Trigonal Cd2Fe2Ta2O9 from first principles

The starting structure is that of Mg2Ni2Ta2O9 (P-3c1), with Ni replaced by Fe, and Mg replaced by Cd.

VASP relaxed the atoms and the lattice in PBE+U, with PBE PAW potentials (O, Fe_pv, Cd, Ta_pv), a 520 eV cutoff, Gaussian smearing of 0.05 eV, U = 5.3 eV on Fe d and 5×5×2 k-points along the computed cell's own vectors. r2SCAN was run once at that geometry, with no U, from the same starting spins. The spins are collinear and spin–orbit coupling is left out, so no moment has an orbital part. An atom's moment is the part within a sphere round it, so the atoms' moments needn't add up to the cell's. In a test, such moments on V to Ni lay typically 0.2 to 0.4 μB from measured ordered moments. In a test, a search of spin orders like the one below ended with antiparallel spins for three in four known antiferromagnets, and with parallel ones for seven in eight ferromagnets.

Computing times, on virtual CPUs of a shared server
Method | k-points | Work | Runs | Total CPU time
PBE+U (VASP) | 5×5×2 | 1 cell of 30 atoms, relaxed | 4 | 3.1 h
r2SCAN (VASP) | 5×5×2 | 1 cell of 30 atoms, fixed geometry | 1 | 88 min
A total includes any relaxation, mostly from another method's geometry, and further runs for band edges, spin states, other properties or references, whose cells and meshes can differ.

The PBE+U formation energy is against the pure elements, each relaxed by the same method but with no U on Fe. It includes the fitted corrections of Wang et al. (2021) that the Materials Project uses: −0.687 eV for each O and −2.256 eV for each Fe. In a test on known compounds, such values lay typically 0.05 eV per atom from measured enthalpies, and over 0.18 in one case of ten. It doesn't show whether the crystal is stable against other compounds.

The crystal is trigonal (P-3c1). Its 30-atom cell in fractional coordinates:
a, b, c = 5.516, 5.516, 14.29 Å; α, β, γ = 90°, 90°, 120°
O 0.3219 0.0124 0.4186
O 0.6905 0.6781 0.4186
O 0.9876 0.3095 0.4186
O 0.6905 0.0124 0.9186
O 0.3219 0.3095 0.9186
O 0.9876 0.6781 0.9186
O 0.6781 0.9876 0.5814
O 0.3095 0.3219 0.5814
O 0.0124 0.6905 0.5814
O 0.3095 0.9876 0.0814
O 0.6781 0.6905 0.0814
O 0.0124 0.3219 0.0814
O 0.2608 0.2608 0.25
O 0 0.7392 0.25
O 0.7392 0 0.25
O 0 0.2608 0.75
O 0.2608 0 0.75
O 0.7392 0.7392 0.75
Fe 0.3333 0.6667 0.4848
Fe 0.3333 0.6667 0.9848
Fe 0.6667 0.3333 0.5152
Fe 0.6667 0.3333 0.0152
Cd 0.3333 0.6667 0.1985
Cd 0.3333 0.6667 0.6985
Cd 0.6667 0.3333 0.8015
Cd 0.6667 0.3333 0.3015
Ta 0 0 0.139
Ta 0 0 0.639
Ta 0 0 0.861
Ta 0 0 0.361

Spin moments in μB, in the same order of atoms:
PBE+U: 0.03 0.03 0.03 0.03 0.03 0.03 0.03 0.03 0.03 0.03 0.03 0.03 0.00 0.00 0.00 0.00 0.00 0.00 3.76 3.76 3.76 3.76 0.00 0.00 0.00 0.00 0.04 0.04 0.04 0.04
r2SCAN: 0.07 0.07 0.07 0.07 0.07 0.07 0.07 0.07 0.07 0.07 0.07 0.07 0.00 0.00 0.00 0.00 0.00 0.00 3.69 3.69 3.69 3.69 0.00 0.00 0.00 0.00 0.02 0.02 0.02 0.02

Net spin moment of the 30-atom cell: PBE+U gives 16.00 μB, r2SCAN gives 16.00 μB
Formation energy: PBE+U gives −2.328 eV/atom
Volume: PBE+U gives 12.55 Å³ per atom

In PBE+U the state given has parallel spins, and a gap at the computed k-points. Its spins started with sizes of 5 μB on Fe. The crystal was first relaxed from a start with parallel spins, and two other patterns of signs were then tried at that geometry. The first state is the one given. The nearest other had antiparallel spins that cancel, and lay within 1 meV per atom of Fe of it, above or below. So small a difference leaves the true order open. The relaxation kept the symmetry of the atoms and their starting spins. Any distortions of under 0.02 Å were then averaged out.